Relaxed structures: TlBr

Films of TlBr with (110) faces were cut to different thicknesses. Each has the bulk's composition, and bare surfaces. The in-plane lattice was held at the bulk's, and all atoms relaxed.

The (110) surface of TlBr (Fm-3m), 4.6 Å film, relaxed in PBEsol (VASP):
4
Lattice="6.5592 0 0 0 4.638 0 0 0 15.319" pbc="T T F"
Tl 3.28 2.319 6.503
Br 0 2.319 6.845
Br 3.28 0 8.474
Tl 0 0 8.816

The (110) surface of TlBr (Fm-3m), 9.3 Å film, relaxed in PBEsol (VASP):
8
Lattice="6.5592 0 0 0 4.638 0 0 0 19.957" pbc="T T F"
Tl 3.28 2.319 6.472
Br 0 2.319 6.757
Br 3.28 0 8.501
Tl 0 0 8.823
Tl 3.28 2.319 11.134
Br 0 2.319 11.456
Br 3.28 0 13.2
Tl 0 0 13.485

The (110) surface of TlBr (Fm-3m), 13.9 Å film, relaxed in PBEsol (VASP):
12
Lattice="6.5592 0 0 0 4.638 0 0 0 24.5951" pbc="T T F"
Tl 3.28 2.319 6.489
Br 0 2.319 6.714
Br 3.28 0 8.546
Tl 0 0 8.814
Tl 3.28 2.319 11.081
Br 0 2.319 11.355
Br 3.28 0 13.24
Tl 0 0 13.514
Tl 3.28 2.319 15.781
Br 0 2.319 16.049
Br 3.28 0 17.881
Tl 0 0 18.106

The (110) surface of TlBr (Fm-3m), 18.6 Å film, relaxed in PBEsol (VASP):
16
Lattice="6.5592 0 0 0 4.638 0 0 0 29.2331" pbc="T T F"
Tl 3.28 2.319 6.51
Br 0 2.319 6.696
Br 3.28 0 8.578
Tl 0 0 8.807
Tl 3.28 2.319 11.084
Br 0 2.319 11.313
Br 3.28 0 13.284
Tl 0 0 13.517
Tl 3.28 2.319 15.716
Br 0 2.319 15.949
Br 3.28 0 17.92
Tl 0 0 18.149
Tl 3.28 2.319 20.426
Br 0 2.319 20.655
Br 3.28 0 22.537
Tl 0 0 22.723
